Relaxed structures: MoC

In MoC, every Mo atom was replaced by Nb, Ta or W. Each began in the structure of MoC, and the atoms and the lattice relaxed within its symmetry.

TaC (P-6m2), held on the lattice of MoC, relaxed in PBEsol:
{"group": "P-6m2", "cell": {"a": 2.89, "c": 2.807}, "sites": [["C", "1b", 0, 0, 0.5], ["Ta", "1e", "2/3", "1/3", 0]]}
